Relaxed structures: VCrB2

One point defect at a time was put into VCrB2: B vacancy (site 2 of 2); V vacancy. The perfect cell has 28 atoms. Its lattice was held, and the atoms relaxed.

A neutral B vacancy (site 2 of 2) in VCrB2 (Amm2), 28-atom cell, relaxed in r2SCAN:
27
Lattice="-2.9261 5.9413 0 2.9261 4.456 3.9458 2.9261 4.456 -3.9458" pbc="T T T"
V 2.919 4.455 -3.935
Cr 1.461 5.944 -2.329
Cr 1.456 8.912 -2.331
B 0.005 4.459 -1.669
B 0 7.429 -1.671
B 2.926 7.427 -1.679
B 0.023 10.398 -1.685
B 2.903 10.396 -1.685
B 1.493 4.457 -0.677
B -1.46 7.432 -0.664
B 4.386 7.403 -0.674
B 1.467 7.45 -0.674
V 0 2.971 0
V 0.007 5.942 0.011
V 2.936 5.934 0
V 0.014 8.927 -0.002
V 2.917 8.92 0
V 2.912 11.868 -0.002
Cr 1.465 4.454 1.617
Cr -1.456 7.427 1.615
Cr 1.469 7.429 1.617
Cr 4.383 7.424 1.617
Cr 1.463 10.397 1.667
B 2.921 5.938 2.277
B 0 8.91 2.275
B 1.433 5.94 3.269
B 1.46 8.906 3.282

A neutral B vacancy (site 2 of 2) in VCrB2 (Amm2), 28-atom cell, relaxed in PBEsol:
27
Lattice="-2.9138 5.9183 0 2.9138 4.4387 3.9338 2.9138 4.4387 -3.9338" pbc="T T T"
V 2.907 4.439 -3.924
Cr 1.456 5.919 -2.322
Cr 1.45 8.878 -2.325
B 0.005 4.442 -1.665
B 0 7.4 -1.667
B 2.914 7.398 -1.674
B 0.027 10.358 -1.679
B 2.886 10.356 -1.679
B 1.487 4.44 -0.672
B -1.453 7.404 -0.659
B 1.461 7.418 -0.669
B 4.366 7.378 -0.669
V 0 2.959 -0.001
V 0.007 5.918 0.009
V 2.926 5.909 -0.002
V 0.017 8.893 -0.003
V 2.902 8.887 -0.002
V 2.897 11.821 -0.003
Cr 1.458 4.438 1.612
Cr -1.45 7.398 1.609
Cr 1.461 7.401 1.612
Cr 4.366 7.395 1.612
Cr 1.457 10.357 1.662
B 2.908 5.915 2.269
B 0 8.875 2.266
B 1.427 5.917 3.261
B 1.453 8.872 3.275

A neutral V vacancy in VCrB2 (Amm2), 28-atom cell, relaxed in r2SCAN:
27
Lattice="-2.9261 5.9413 0 2.9261 4.456 3.9458 2.9261 4.456 -3.9458" pbc="T T T"
Cr 1.447 5.946 -2.318
Cr 1.479 8.907 -2.318
B -0.009 4.448 -1.68
B 2.926 4.456 -1.705
B -0.001 7.427 -1.684
B 2.927 7.426 -1.684
B 2.936 10.405 -1.68
B 1.47 4.45 -0.698
B -1.484 7.378 -0.658
B 1.463 7.427 -0.685
B 4.41 7.475 -0.658
B 1.456 10.403 -0.698
V 0 2.96 -0.008
V -0.007 5.933 0.006
V 2.926 5.944 0.007
V 0 8.909 0.007
V 2.933 8.92 0.006
V 2.926 11.893 -0.008
Cr 1.461 4.459 1.625
Cr -1.458 7.444 1.624
Cr 1.463 7.427 1.622
Cr 4.384 7.409 1.624
Cr 1.466 10.394 1.625
B 2.933 5.898 2.304
B -0.007 8.955 2.304
B 1.496 5.9 3.289
B 1.43 8.954 3.289

A neutral V vacancy in VCrB2 (Amm2), 28-atom cell, relaxed in PBEsol:
27
Lattice="-2.9138 5.9183 0 2.9138 4.4387 3.9338 2.9138 4.4387 -3.9338" pbc="T T T"
Cr 1.444 5.921 -2.314
Cr 1.47 8.874 -2.314
B -0.01 4.434 -1.674
B 2.914 4.439 -1.698
B -0.002 7.398 -1.678
B 2.916 7.397 -1.678
B 2.923 10.362 -1.674
B 1.465 4.434 -0.694
B -1.482 7.344 -0.651
B 1.457 7.398 -0.68
B 4.396 7.452 -0.651
B 1.449 10.362 -0.694
V -0.001 2.954 -0.01
V -0.001 5.912 0.005
V 2.915 5.922 0.005
V -0.002 8.873 0.005
V 2.915 8.884 0.005
V 2.915 11.842 -0.01
Cr 1.453 4.442 1.618
Cr -1.451 7.413 1.618
Cr 1.457 7.398 1.621
Cr 4.365 7.382 1.618
Cr 1.46 10.354 1.618
B 2.92 5.876 2.291
B -0.006 8.92 2.291
B 1.492 5.87 3.284
B 1.422 8.926 3.284
